Relaxed structures: Ba3Cr2O8

In Ba3Cr2O8, every Cr atom was replaced by Nb or W. Each began in the structure of Ba3Cr2O8, and the atoms and the lattice relaxed within its symmetry.

Ba3Cr2O8 (R-3m), spin-polarized, relaxed in PBE (GPAW):
{"group": "R-3m", "cell": {"a": 5.818, "c": 21.585}, "sites": [["Ba", "3a", 0, 0, 0], ["Ba", "6c", 0, 0, 0.2065], ["Cr", "6c", 0, 0, 0.4072], ["O", "6c", 0, 0, 0.3286], ["O", "18h", 0.0125, 0.5062, 0.2324]]}

Ba3Nb2O8 (R-3m), relaxed in PBE (GPAW):
{"group": "R-3m", "cell": {"a": 6.136, "c": 21.437}, "sites": [["Ba", "3a", 0, 0, 0], ["Ba", "6c", 0, 0, 0.1995], ["Nb", "6c", 0, 0, 0.4058], ["O", "6c", 0, 0, 0.3204], ["O", "18h", 0.0035, 0.5017, 0.2324]]}

Ba3W2O8 (R-3m), held on the lattice of Ba3Cr2O8, relaxed in PBE (GPAW):
{"group": "R-3m", "cell": {"a": 5.818, "c": 21.585}, "sites": [["Ba", "3a", 0, 0, 0], ["Ba", "6c", 0, 0, 0.2006], ["O", "6c", 0, 0, 0.3189], ["O", "18h", 0.0039, 0.5019, 0.7688], ["W", "6c", 0, 0, 0.4032]]}
